Trigonal PbHgI4 from first principles

PbHgI4 was derived from PbCdI4 (P3m1; itself made from PbI2 by substitution) by replacing Cd by Hg.

Method
The geometry is from PBE+D3(BJ) (GPAW, 550 eV cutoff) under symmetry constraints. Single-point runs followed with the hybrid PBE0@PBE (GPAW). Values from the machine-learned potential PET-OMat-S+D3(BJ) follow a separate relaxation.

Computing times, on virtual CPUs of a shared server
Method | k-points | One run
PBE+D3(BJ) (GPAW) | 7×7×2 | 2.9 min on 2 CPUs
SCAN (VASP) | 7×7×2 | not given
PBE0@PBE (GPAW) | 4×4×1 | 86 s on 2 CPUs
PET-OMat-S+D3(BJ) | n/a | under 1 s on 1 CPU
One run is the wall time to compute the 6-atom cell from scratch, at fixed geometry with those k-points, plus any analysis of its bands, orbitals and charges, which differs between methods.

A machine-learned potential finds that this structure, once disturbed, distorts and gains at least 19 meV per atom. The PBE0@PBE k-mesh misses a band edge, which was reached by a step of 0.31 eV along the PBE+D3(BJ) bands. Spin-orbit coupling is left out of the properties listed below, though the crystal holds Hg, I and Pb. The formation energy's elemental references include the I2 molecule.

Structure
The crystal is trigonal (P3m1). Its primitive cell in POSCAR format:
PbHgI4
1.0
4.4044 0 0
-2.2022 3.8143 0
0 0 13.8546
Hg I Pb
1 4 1
Direct
0.6667 0.3333 0.9999
0 0 0.8771
0.3333 0.6667 0.1231
0.3333 0.6667 0.6424
0.6667 0.3333 0.3575
0 0 0.4999

Properties
Property | Method and value
Band gap (eV) | PBE+D3(BJ) gives 1.24, PBE0@PBE gives 2.68
Formation energy (eV/atom) | PBE+D3(BJ) gives −0.752, PET-OMat-S+D3(BJ) gives −0.726
Volume per atom (Å³) | PBE+D3(BJ) gives 38.79, PET-OMat-S+D3(BJ) gives 38.65
Harmonic-mean electron mass (m_e) | PBE+D3(BJ) gives 0.579

In PBE+D3(BJ) the gap is indirect; the valence edge is mainly I p; the conduction edge is mainly Hg s and I p.

Stability
At 0 K, PET-OMat-S+D3(BJ) finds it unstable against strain.